Magnetic moments of YNiGaAl2 (Pnma)

The starting structure is that of YNiAl3 (Pnma), with the Al on one of its sites replaced by Ga.

VASP relaxed the atoms and the lattice in PBE, with PBE PAW potentials (Al, Ni_pv, Ga_d, Y_sv), a 520 eV cutoff, Gaussian smearing of 0.1 eV and 3×7×3 k-points along the computed cell's own vectors. The spins are collinear and spin–orbit coupling is left out, so no moment has an orbital part. An atom's moment is the part within a sphere round it, so the atoms' moments needn't add up to the cell's.

Computing times, on virtual CPUs of a shared server
Method | k-points | Work | Runs | Total CPU time
PBE (VASP) | 3×7×3 | 1 cell of 20 atoms, relaxed | 4 | 3 h
A total includes any relaxation, mostly from another method's geometry, and further runs for band edges, spin states, other properties or references, whose cells and meshes can differ.

The PBE formation energy is against the pure elements, each relaxed by the same method, and has no fitted corrections. In a test on known compounds, such values lay typically 0.05 eV per atom from measured enthalpies, and over 0.18 in one case of ten. It doesn't show whether the crystal is stable against other compounds.

Property | Method and value
Net spin moment of the 20-atom cell | PBE gives 0.00 μB
Formation energy | PBE gives −0.591 eV/atom
Volume | PBE gives 17.52 Å³ per atom

In PBE the state given has no atom with a moment of 0.1 μB or more, and no gap or one of under 0.1 eV. Its spins started with sizes of 1.5 μB on Ni. The crystal was first relaxed from a start with parallel spins, and two other patterns of signs were then tried at that geometry. Both ended with much the same moments as the first. An order that wasn't tried may lie lower. The relaxation kept the symmetry of the atoms and their starting spins. Any distortions of under 0.02 Å were then averaged out.

The crystal is orthorhombic, Pnma (No. 62), with a = 8.110 Å, b = 4.045 Å, c = 10.683 Å. These and the sites are of the conventional cell, and the computed one has 20 atoms.

Element | Site | Position | Spin moment in PBE (μB)
Al | 4c | 0.3855, 1/4, 0.2913 | 0.00
Al | 4c | 0.1390, 3/4, 0.2244 | 0.00
Ni | 4c | 0.1036, 1/4, 0.3555 | 0.00
Ga | 4c | 0.0642, 1/4, 0.5857 | 0.00
Y | 4c | 0.1898, 1/4, 0.0114 | 0.00